Computed properties of BaPdZnAs2 (C2/m)

The starting structure is that of BaPd2As2 (I4/mmm), with 1/2 of the Pd replaced by Zn in one ordered arrangement.

We optimised the atoms and lattice with plane-wave PBE in Quantum ESPRESSO, keeping the symmetry. For comparison we relaxed it with the machine-learned potential PET-OMAD-S.

Computing times, on virtual CPUs of a shared server
Method | k-points | One run
PBE (Quantum ESPRESSO) | 8×8×4 | 2.5 min on 16 CPUs
r2SCAN (VASP) | 8×8×4 | not given
PET-OMAD-S | n/a | under 1 s on 1 CPU
One run is the wall time to compute the 10-atom cell from scratch, at fixed geometry with those k-points, plus any analysis of its bands, orbitals and charges, which differs between methods.

The density of states is a broadened average over interpolated bands, and can be 20% or more from the value at the Fermi level itself. The k-mesh alone can make changes of about 3% in the density of states, so its trend here is hardly resolved.

data_BaPdZnAs2
_symmetry_space_group_name_H-M 'C2/m'
_symmetry_Int_Tables_number 12
_cell_length_a 13.025
_cell_length_b 4.294
_cell_length_c 8.644
_cell_angle_alpha 90
_cell_angle_beta 109.99
_cell_angle_gamma 90
loop_
_atom_site_label
_atom_site_fract_x
_atom_site_fract_y
_atom_site_fract_z
Zn1 0.7466 0 0.1366
As1 0.6359 0 0.3336
As2 0.3696 0 0.1757
Pd1 0.2471 0 0.362
Ba1 0 0 0
Ba2 0 0 0.5

At 0 K, PET-OMAD-S finds no imaginary vibration in a supercell of 80 atoms.

Property | PBE | PET-OMAD-S
Formation energy (eV/atom) | −0.666 | −0.690
Volume per atom (Å³) | 22.72 | 21.56
Bulk modulus (GPa) | n/a | 58
Density of states at E_F (states/eV per atom) | 0.46 | n/a

It has no band gap in PBE, and the states at the Fermi level are mainly As p and Pd d.